Relaxed structures: InSe

A uniaxial stress strained InSe along [11-20]. Positive strain is tensile. The atoms and the rest of the lattice relaxed, so that the only stress is the imposed one.

InSe (R3m), -1.6% uniaxial strain along [11-20], relaxed in PBE+D3(BJ):
{"group": "Cm", "cell": {"a": 7.024, "b": 3.973, "c": 8.645, "beta": 105.36}, "sites": [["In", "2a", 0.0002, 0, 0.0009], ["In", "2a", 0.1094, 0, 0.3358], ["Se", "2a", 0.1188, 0.5, 0.8453], ["Se", "2a", 0.3293, 0.5, 0.4911]]}

InSe (R3m), -0.8% uniaxial strain along [11-20], relaxed in PBE+D3(BJ):
{"group": "Cm", "cell": {"a": 7.009, "b": 4.005, "c": 8.633, "beta": 105.53}, "sites": [["In", "2a", 0.0001, 0, 0.0005], ["In", "2a", 0.1108, 0, 0.3362], ["Se", "2a", 0.117, 0.5, 0.8453], ["Se", "2a", 0.3298, 0.5, 0.4911]]}

InSe (R3m), +0.8% uniaxial strain along [11-20], relaxed in PBE+D3(BJ):
{"group": "Cm", "cell": {"a": 6.977, "b": 4.07, "c": 8.61, "beta": 105.86}, "sites": [["In", "2a", 0.1136, 0, 0.337], ["In", "2a", 0.4999, 0.5, 0.9997], ["Se", "2a", 0.1133, 0.5, 0.8455], ["Se", "2a", 0.3309, 0.5, 0.491]]}

InSe (R3m), +1.6% uniaxial strain along [11-20], relaxed in PBE+D3(BJ):
{"group": "Cm", "cell": {"a": 6.961, "b": 4.102, "c": 8.597, "beta": 106.04}, "sites": [["In", "2a", 0.1151, 0, 0.3375], ["In", "2a", 0.4998, 0.5, 0.9992], ["Se", "2a", 0.1113, 0.5, 0.8454], ["Se", "2a", 0.3315, 0.5, 0.491]]}

InSe (R3m), +1.6% uniaxial strain along [11-20], other dimensions held, relaxed in PBE+D3(BJ):
{"group": "Cm", "cell": {"a": 6.993, "b": 4.102, "c": 8.622, "beta": 105.68}, "sites": [["In", "2a", 0.3862, 0.5, 0.6631], ["In", "2a", 0.4996, 0.5, 0.0003], ["Se", "2a", 0.1706, 0, 0.5106], ["Se", "2a", 0.3859, 0, 0.153]]}
